Monoclinic Li2CdSnS3Se from first principles

This crystal was derived from Ag2CdSnS3Se (Cm) by replacing Ag by Li.

How was it computed?
The geometry is from HSE06 (our DFT code, 420 eV cutoff) under symmetry constraints. Values from r2SCAN (our DFT code) and the machine-learned potential PET-MAD-S 1.6 follow a separate relaxation.

Computing times, on virtual CPUs of a shared AMD EPYC server
Method | k-points | One run
HSE06 (our DFT code) | 3×3×2 | 50 s on 1 CPU
r2SCAN (our DFT code) | 5×5×4 | 64 s on 1 CPU
r2SCAN+D3(BJ) (VASP) | 5×5×4 | not given
PET-MAD-S 1.6 | n/a | under 1 s on 1 CPU
One run is the wall time to compute the 8-atom cell from scratch, at fixed geometry with those k-points, plus any analysis of its bands, orbitals and charges, which differs between methods. Semilocal runs correct the energies, forces and stresses of HSE06 (our DFT code) for a coarse k-mesh, and a single run's time leaves them out.

The formation energy's elemental references include the S8 molecule. The HSE06 k-mesh is coarse, which can put its gap about 0.05 eV off.

Where are the atoms?
The crystal is monoclinic (Cm). Its primitive cell in POSCAR format:
Li2CdSnS3Se
1.0
4.0667 -4.0323 -0.002
4.0667 4.0323 -0.002
-4.0387 0 5.7403
S Se Li Cd Sn
3 1 2 1 1
Direct
0.1214 0.1214 0.2611
0.3728 0.8989 0.7693
0.8989 0.3728 0.7693
0.6322 0.6322 0.2441
0.7638 0.2384 0.0013
0.2384 0.7638 0.0013
0.5052 0.5052 0.5181
0.0108 0.0108 0.5133

Li has 3 S at 2.43 to 2.44 and 1 Se at 2.54 Å; Cd has 3 S at 2.55 to 2.56 and 1 Se at 2.66 Å; Sn has 3 S at 2.40 to 2.41 and 1 Se at 2.52 Å.

What does the calculation predict?
Property | HSE06 | r2SCAN | PET-MAD-S 1.6
Band gap (eV) | 2.69 | 2.09 | n/a
Formation energy (eV/atom) | −0.957 | −1.005 | −1.012
Volume per atom (Å³) | 23.52 | 23.49 | 23.49
Bulk modulus (GPa) | n/a | n/a | 40
Harmonic-mean electron mass (m_e) | n/a | 0.250 | n/a
Shear modulus (GPa) | n/a | n/a | 18

In HSE06 the gap is direct.

What is known of its stability?
At 0 K, HSE06 finds no imaginary vibration at the zone centre.